Relaxed structures: Ag2In5

In Ag2In5, every In atom was replaced by Al, Sn or Au. Each began in the structure of Ag2In5, and the atoms and the lattice relaxed within its symmetry.

Ag2In5 (C2/m), relaxed in r2SCAN (VASP):
{"group": "C2/m", "cell": {"a": 5.6, "b": 3.352, "c": 17.428, "beta": 97.13}, "sites": [["Ag", "4i", 0.2168, 0.5, 0.1302], ["In", "2a", 0, 0, 0], ["In", "4i", 0.0696, 0.5, 0.7382], ["In", "4i", 0.1477, 0, 0.4195]]}

Ag2In5 (C2/m), relaxed in AM05 (SIESTA):
{"group": "C2/m", "cell": {"a": 5.496, "b": 3.27, "c": 17.729, "beta": 97.13}, "sites": [["Ag", "4i", 0.2176, 0.5, 0.1306], ["In", "2a", 0, 0, 0], ["In", "4i", 0.066, 0.5, 0.7373], ["In", "4i", 0.1504, 0, 0.4192]]}

Ag2Al5 (C2/m), relaxed in PBEsol (our DFT code):
{"group": "C2/m", "cell": {"a": 5.029, "b": 2.887, "c": 15.743, "beta": 96.0}, "sites": [["Ag", "4i", 0.211, 0.5, 0.142], ["Al", "2a", 0, 0, 0], ["Al", "4i", 0.0742, 0.5, 0.716], ["Al", "4i", 0.1419, 0, 0.4282]]}

Ag2Al5 (C2/m), relaxed in r2SCAN (VASP):
{"group": "C2/m", "cell": {"a": 5.011, "b": 2.881, "c": 15.832, "beta": 95.97}, "sites": [["Ag", "4i", 0.2125, 0.5, 0.143], ["Al", "2a", 0, 0, 0], ["Al", "4i", 0.0727, 0.5, 0.7139], ["Al", "4i", 0.1424, 0, 0.429]]}

Ag2Al5 (C2/m), relaxed in AM05 (SIESTA):
{"group": "C2/m", "cell": {"a": 5.001, "b": 2.879, "c": 15.85, "beta": 95.92}, "sites": [["Ag", "4i", 0.2129, 0.5, 0.1427], ["Al", "2a", 0, 0, 0], ["Al", "4i", 0.0727, 0.5, 0.7148], ["Al", "4i", 0.1425, 0, 0.4286]]}

Ag2Sn5 (C2/m), unstable to distortion according to a learned potential, relaxed in r2SCAN (VASP):
{"group": "C2/m", "cell": {"a": 5.825, "b": 3.459, "c": 17.079, "beta": 97.79}, "sites": [["Ag", "4i", 0.1132, 0.5, 0.8705], ["Sn", "2a", 0, 0, 0], ["Sn", "4i", 0.1889, 0, 0.4127], ["Sn", "4i", 0.2258, 0, 0.7411]]}

Ag2Sn5 (C2/m), unstable to distortion according to a learned potential, relaxed in AM05 (SIESTA):
{"group": "C2/m", "cell": {"a": 5.627, "b": 3.389, "c": 17.557, "beta": 96.46}, "sites": [["Ag", "4i", 0.1184, 0.5, 0.8702], ["Sn", "2a", 0, 0, 0], ["Sn", "4i", 0.1967, 0, 0.4175], ["Sn", "4i", 0.2351, 0, 0.74]]}

Ag2Au5 (R-3m), relaxed in PBEsol (our DFT code):
{"group": "R-3m", "cell": {"a": 2.882, "c": 49.296}, "sites": [["Ag", "6c", 0, 0, 0.2859], ["Au", "3a", 0, 0, 0], ["Au", "6c", 0, 0, 0.1428], ["Au", "6c", 0, 0, 0.4279]]}

Ag2Au5 (started in R-3m), relaxed in AM05 (SIESTA):
{"group": "C2/m", "cell": {"a": 5.01, "b": 2.896, "c": 16.597, "beta": 95.78}, "sites": [["Ag", "4i", 0.2145, 0.5, 0.1424], ["Au", "2a", 0, 0, 0], ["Au", "4i", 0.0715, 0.5, 0.7161], ["Au", "4i", 0.1428, 0, 0.4283]]}

Ag2Sn5 (C2/m), held on the lattice of Ag2In5, relaxed in PBEsol (our DFT code):
{"group": "C2/m", "cell": {"a": 5.543, "b": 3.309, "c": 17.258, "beta": 97.34}, "sites": [["Ag", "4i", 0.2169, 0.5, 0.1301], ["Sn", "2a", 0, 0, 0], ["Sn", "4i", 0.0683, 0.5, 0.7393], ["Sn", "4i", 0.1558, 0, 0.4178]]}

Ag2Sn5 (C2/m), held on the lattice of Ag2In5, relaxed in r2SCAN (VASP):
{"group": "C2/m", "cell": {"a": 5.602, "b": 3.35, "c": 17.427, "beta": 97.09}, "sites": [["Ag", "4i", 0.2174, 0.5, 0.1298], ["Sn", "2a", 0, 0, 0], ["Sn", "4i", 0.0679, 0.5, 0.7395], ["Sn", "4i", 0.1693, 0, 0.416]]}

Ag2Sn5 (C2/m), held on the lattice of Ag2In5, relaxed in AM05 (SIESTA):
{"group": "C2/m", "cell": {"a": 5.499, "b": 3.266, "c": 17.748, "beta": 97.31}, "sites": [["Ag", "4i", 0.2262, 0.5, 0.1303], ["Sn", "2a", 0, 0, 0], ["Sn", "4i", 0.0518, 0.5, 0.7387], ["Sn", "4i", 0.2029, 0, 0.4186]]}
